Relaxed structures: Cd4HgS5

In Cd4HgS5, every Cd atom was replaced by Zn or Pb. Each began in the structure of Cd4HgS5, and the atoms and the lattice relaxed within its symmetry.

Cd4HgS5 (I-4m2), relaxed in TPSS (VASP):
{"group": "I-4m2", "cell": {"a": 4.211, "c": 29.706}, "sites": [["Cd", "4e", 0, 0, 0.1008], ["Cd", "4e", 0, 0, 0.2997], ["Hg", "2b", 0, 0, 0.5], ["S", "2c", 0, 0.5, 0.25], ["S", "4f", 0, 0.5, 0.0512], ["S", "4f", 0, 0.5, 0.6506]]}

Cd4HgS5 (I-4m2), relaxed in LDA (SIESTA):
{"group": "I-4m2", "cell": {"a": 4.1, "c": 28.835}, "sites": [["Cd", "4e", 0, 0, 0.1008], ["Cd", "4e", 0, 0, 0.2998], ["Hg", "2b", 0, 0, 0.5], ["S", "2c", 0, 0.5, 0.25], ["S", "4f", 0, 0.5, 0.0512], ["S", "4f", 0, 0.5, 0.6505]]}

Zn4HgS5 (I-4m2), relaxed in LDA (SIESTA):
{"group": "I-4m2", "cell": {"a": 3.818, "c": 27.471}, "sites": [["Hg", "2b", 0, 0, 0.5], ["S", "2c", 0, 0.5, 0.25], ["S", "4f", 0, 0.5, 0.0593], ["S", "4f", 0, 0.5, 0.6545], ["Zn", "4e", 0, 0, 0.1067], ["Zn", "4e", 0, 0, 0.2978]]}

Pb4HgS5 (I-4m2), unstable to distortion according to a learned potential, relaxed in TPSS (VASP):
{"group": "I-4m2", "cell": {"a": 4.574, "c": 33.109}, "sites": [["Hg", "2b", 0, 0, 0.5], ["Pb", "4e", 0, 0, 0.0921], ["Pb", "4e", 0, 0, 0.3026], ["S", "2c", 0, 0.5, 0.25], ["S", "4f", 0, 0.5, 0.04], ["S", "4f", 0, 0.5, 0.6449]]}

Pb4HgS5 (I-4m2), unstable to distortion according to a learned potential, relaxed in LDA (SIESTA):
{"group": "I-4m2", "cell": {"a": 4.406, "c": 33.274}, "sites": [["Hg", "2b", 0, 0, 0.5], ["Pb", "4e", 0, 0, 0.0915], ["Pb", "4e", 0, 0, 0.3029], ["S", "2c", 0, 0.5, 0.25], ["S", "4f", 0, 0.5, 0.0391], ["S", "4f", 0, 0.5, 0.6444]]}

Zn4HgS5 (I-4m2), held on the lattice of Cd4HgS5, relaxed in PBE (VASP):
{"group": "I-4m2", "cell": {"a": 4.208, "c": 29.685}, "sites": [["Hg", "2b", 0, 0, 0.5], ["S", "2c", 0, 0.5, 0.25], ["S", "4f", 0, 0.5, 0.0594], ["S", "4f", 0, 0.5, 0.6545], ["Zn", "4e", 0, 0, 0.1065], ["Zn", "4e", 0, 0, 0.2977]]}

Zn4HgS5 (I-4m2), held on the lattice of Cd4HgS5, relaxed in LDA (SIESTA):
{"group": "I-4m2", "cell": {"a": 4.1, "c": 28.836}, "sites": [["Hg", "2b", 0, 0, 0.5], ["S", "2c", 0, 0.5, 0.25], ["S", "4f", 0, 0.5, 0.0581], ["S", "4f", 0, 0.5, 0.654], ["Zn", "4e", 0, 0, 0.1059], ["Zn", "4e", 0, 0, 0.298]]}
